Relaxed structures: ZrNiCuAl

The crystal structure of ZrNiCuAl was changed from F-43m to P-6m2 or P-3m1. The composition was held, and the atoms and the lattice relaxed within each structure's symmetry.

ZrNiCuAl (F-43m), relaxed in WC (GPAW):
{"group": "F-43m", "cell": {"a": 6.118}, "sites": [["Al", "4b", 0, 0, 0.5], ["Cu", "4d", 0.25, 0.25, 0.75], ["Ni", "4c", 0.25, 0.25, 0.25], ["Zr", "4a", 0, 0, 0]]}

ZrNiCuAl (F-43m), relaxed in r2SCAN-L (VASP):
{"group": "F-43m", "cell": {"a": 6.154}, "sites": [["Al", "4b", 0, 0, 0.5], ["Cu", "4d", 0.25, 0.25, 0.75], ["Ni", "4c", 0.25, 0.25, 0.25], ["Zr", "4a", 0, 0, 0]]}

ZrNiCuAl (P-6m2), relaxed in WC (GPAW):
{"group": "P-6m2", "cell": {"a": 4.14, "c": 7.926}, "sites": [["Al", "2i", "2/3", "1/3", 0.2586], ["Cu", "2h", "1/3", "2/3", 0.1625], ["Ni", "2g", 0, 0, 0.3311], ["Zr", "1a", 0, 0, 0], ["Zr", "1d", "1/3", "2/3", 0.5]]}

ZrNiCuAl (P-3m1), relaxed in WC (GPAW):
{"group": "P-3m1", "cell": {"a": 4.137, "c": 7.942}, "sites": [["Al", "1a", 0, 0, 0], ["Al", "1b", 0, 0, 0.5], ["Cu", "2d", "1/3", "2/3", 0.5874], ["Ni", "2d", "1/3", "2/3", 0.9157], ["Zr", "2d", "1/3", "2/3", 0.2406]]}

ZrNiCuAl (P-3m1), relaxed in r2SCAN-L (VASP):
{"group": "P-3m1", "cell": {"a": 4.146, "c": 8.055}, "sites": [["Al", "1a", 0, 0, 0], ["Al", "1b", 0, 0, 0.5], ["Cu", "2d", "1/3", "2/3", 0.5864], ["Ni", "2d", "1/3", "2/3", 0.9162], ["Zr", "2d", "1/3", "2/3", 0.2406]]}
